Relaxed structures: Cd5SeTe4

Films of Cd5SeTe4 with (11-20) faces were cut to different thicknesses. Each has the bulk's composition, and bare surfaces. Indices refer to the conventional cell of the ordered crystal (R3m). On the cubic axes of the simpler crystal in which Se and Te aren't told apart, (11-20) is of the type {110}. The in-plane lattice was held at the bulk's, and all atoms relaxed.

The (11-20) surface of Cd5SeTe4 (R3m), 4.5 Å film, relaxed in PBEsol (VASP):
20
Lattice="18.6784 0 0 -1.1025 7.7821 0 0 0 15.2689" pbc="T T F"
Te 12.247 0.252 6.189
Te 4.525 1.676 6.183
Te 15.577 3.426 6.206
Te 7.833 4.854 6.188
Se 0.175 6.434 6.47
Cd 14.69 1.019 7.262
Cd 6.959 2.451 7.271
Cd 18.024 4.114 7.306
Cd 10.27 5.63 7.268
Cd 2.526 7.109 7.347
Cd 3.077 3.218 7.922
Cd 18.575 0.223 7.963
Cd 10.821 1.739 8.001
Cd 14.139 4.91 8.007
Cd 6.408 6.342 7.998
Se 0.726 2.543 8.799
Te 8.384 0.963 9.081
Te 11.696 4.143 9.08
Te 3.974 5.567 9.086
Te 15.025 7.317 9.063

The (11-20) surface of Cd5SeTe4 (R3m), 6.8 Å film, relaxed in PBEsol (VASP):
30
Lattice="18.6784 0 0 -1.1025 7.7821 0 0 0 17.5378" pbc="T T F"
Te 12.086 0.427 6.261
Te 4.278 1.929 6.265
Te 15.497 3.554 6.276
Te 7.661 5.055 6.259
Se 0.02 6.546 6.502
Cd 14.688 1.011 6.959
Cd 6.884 2.504 6.966
Cd 10.26 5.643 6.964
Cd 2.477 7.159 7
Cd 18.077 4.097 7.09
Te 8.359 0.996 8.769
Cd 11.192 1.341 8.769
Se 0.691 2.54 8.769
Cd 3.361 2.844 8.769
Te 11.73 4.134 8.769
Cd 14.562 4.471 8.769
Te 3.955 5.624 8.769
Cd 6.781 5.973 8.769
Te 15.034 7.274 8.769
Cd -0.829 7.627 8.769
Cd 18.077 4.097 10.448
Cd 2.477 7.159 10.538
Cd 14.688 1.011 10.578
Cd 6.884 2.504 10.572
Cd 10.26 5.643 10.574
Se 0.02 6.546 11.036
Te 12.086 0.427 11.277
Te 4.278 1.929 11.273
Te 15.497 3.554 11.262
Te 7.661 5.055 11.279

The (11-20) surface of Cd5SeTe4 (R3m), 9.1 Å film, relaxed in PBEsol (VASP):
40
Lattice="18.6784 0 0 -1.1025 7.7821 0 0 0 19.8068" pbc="T T F"
Te 12.134 0.406 6.175
Te 4.301 1.889 6.179
Te 15.531 3.536 6.208
Te 7.655 5.039 6.178
Se 0.016 6.538 6.547
Cd 14.664 1.064 7.079
Cd 6.838 2.549 7.067
Cd 10.191 5.704 7.056
Cd 2.438 7.209 7.152
Cd 18.012 4.135 7.276
Cd 11.111 1.45 8.541
Cd 3.281 2.94 8.547
Cd 14.423 4.593 8.529
Cd 6.674 6.075 8.566
Cd -0.903 7.725 8.685
Te 8.323 1.051 8.854
Se 0.659 2.595 8.907
Te 11.644 4.205 8.864
Te 3.894 5.671 8.909
Te 14.983 7.337 8.901
Te 12.195 0.314 10.943
Te 4.445 1.78 10.898
Te 15.534 3.446 10.905
Se 0.108 6.486 10.9
Te 7.772 4.942 10.953
Cd -0.351 3.834 11.121
Cd 7.225 2.184 11.241
Cd 14.974 0.702 11.278
Cd 10.559 5.341 11.266
Cd 2.73 6.831 11.26
Cd 18.563 0.244 12.53
Cd 2.989 3.318 12.654
Cd 14.113 4.955 12.727
Cd 6.287 6.44 12.74
Cd 10.742 1.813 12.751
Se 0.567 2.647 13.259
Te 8.207 1.148 13.629
Te 11.583 4.297 13.632
Te 3.75 5.78 13.628
Te 14.98 7.427 13.599
